Relaxed structures: TaSnPt2Te8

Biaxial strain was applied to TaSnPt2Te8 in the (001) plane. Positive strain is tensile. Indices refer to the conventional cell of the ordered crystal (P2/m). The atoms and the rest of the lattice relaxed, so that the only stress is the imposed one.

TaSnPt2Te8 (P2/m), -0.75% biaxial strain in the (001) plane, relaxed in r2SCAN+D3(BJ) (VASP):
{"group": "P2/m", "cell": {"a": 5.856, "b": 8.143, "c": 6.952, "beta": 90.24}, "sites": [["Pt", "2i", 0, 0.2499, 0], ["Sn", "1f", 0, 0.5, 0.5], ["Ta", "1c", 0, 0, 0.5], ["Te", "2m", 0.2466, 0, 0.8441], ["Te", "2n", 0.2516, 0.5, 0.8653], ["Te", "4o", 0.2754, 0.2352, 0.3261]]}

TaSnPt2Te8 (P2/m), -0.75% biaxial strain in the (001) plane, relaxed in rev-vdW-DF2 (VASP):
{"group": "P2/m", "cell": {"a": 5.736, "b": 8.212, "c": 7.029, "beta": 90.07}, "sites": [["Pt", "2i", 0, 0.2501, 0], ["Sn", "1f", 0, 0.5, 0.5], ["Ta", "1c", 0, 0, 0.5], ["Te", "2m", 0.2507, 0, 0.8432], ["Te", "2n", 0.2592, 0.5, 0.8652], ["Te", "4o", 0.2826, 0.2331, 0.3259]]}

TaSnPt2Te8 (P2/m), +0.75% biaxial strain in the (001) plane, relaxed in r2SCAN+D3(BJ) (VASP):
{"group": "P2/m", "cell": {"a": 5.944, "b": 8.266, "c": 6.868, "beta": 90.49}, "sites": [["Pt", "2i", 0, 0.2491, 0], ["Sn", "1f", 0, 0.5, 0.5], ["Ta", "1c", 0, 0, 0.5], ["Te", "2m", 0.245, 0, 0.1563], ["Te", "2n", 0.2481, 0.5, 0.1323], ["Te", "4o", 0.2715, 0.2352, 0.6752]]}

TaSnPt2Te8 (P2/m), +0.75% biaxial strain in the (001) plane, relaxed in rev-vdW-DF2 (VASP):
{"group": "P2/m", "cell": {"a": 5.822, "b": 8.336, "c": 6.929, "beta": 90.62}, "sites": [["Pt", "2i", 0, 0.2492, 0], ["Sn", "1f", 0, 0.5, 0.5], ["Ta", "1c", 0, 0, 0.5], ["Te", "2m", 0.2492, 0, 0.1567], ["Te", "2n", 0.256, 0.5, 0.1324], ["Te", "4o", 0.2795, 0.233, 0.6745]]}

TaSnPt2Te8 (P2/m), +1.5% biaxial strain in the (001) plane, relaxed in r2SCAN+D3(BJ) (VASP):
{"group": "P2/m", "cell": {"a": 5.987, "b": 8.327, "c": 6.829, "beta": 90.9}, "sites": [["Pt", "2i", 0, 0.2487, 0], ["Sn", "1f", 0, 0.5, 0.5], ["Ta", "1c", 0, 0, 0.5], ["Te", "2m", 0.244, 0, 0.1567], ["Te", "2n", 0.2461, 0.5, 0.1312], ["Te", "4o", 0.2695, 0.2352, 0.6758]]}

TaSnPt2Te8 (P2/m), +1.5% biaxial strain in the (001) plane, relaxed in rev-vdW-DF2 (VASP):
{"group": "P2/m", "cell": {"a": 5.864, "b": 8.398, "c": 6.881, "beta": 90.96}, "sites": [["Pt", "2i", 0, 0.2487, 0], ["Sn", "1f", 0, 0.5, 0.5], ["Ta", "1c", 0, 0, 0.5], ["Te", "2m", 0.2485, 0, 0.1568], ["Te", "2n", 0.2543, 0.5, 0.131], ["Te", "4o", 0.2779, 0.2329, 0.6748]]}

TaSnPt2Te8 (P2/m), +1.5% biaxial strain in the (001) plane, other dimensions held, relaxed in r2SCAN+D3(BJ) (VASP):
{"group": "P2/m", "cell": {"a": 5.989, "b": 8.327, "c": 6.909, "beta": 90.13}, "sites": [["Pt", "2i", 0, 0.249, 0], ["Sn", "1f", 0, 0.5, 0.5], ["Ta", "1c", 0, 0, 0.5], ["Te", "2m", 0.2417, 0, 0.1551], ["Te", "2n", 0.2448, 0.5, 0.1297], ["Te", "4o", 0.2678, 0.2347, 0.6743]]}

TaSnPt2Te8 (P2/m), +1.5% biaxial strain in the (001) plane, other dimensions held, relaxed in rev-vdW-DF2 (VASP):
{"group": "P2/m", "cell": {"a": 5.866, "b": 8.398, "c": 6.978, "beta": 90.28}, "sites": [["Pt", "2i", 0, 0.249, 0], ["Sn", "1f", 0, 0.5, 0.5], ["Ta", "1c", 0, 0, 0.5], ["Te", "2m", 0.2459, 0, 0.1558], ["Te", "2n", 0.2528, 0.5, 0.13], ["Te", "4o", 0.2756, 0.2324, 0.6741]]}
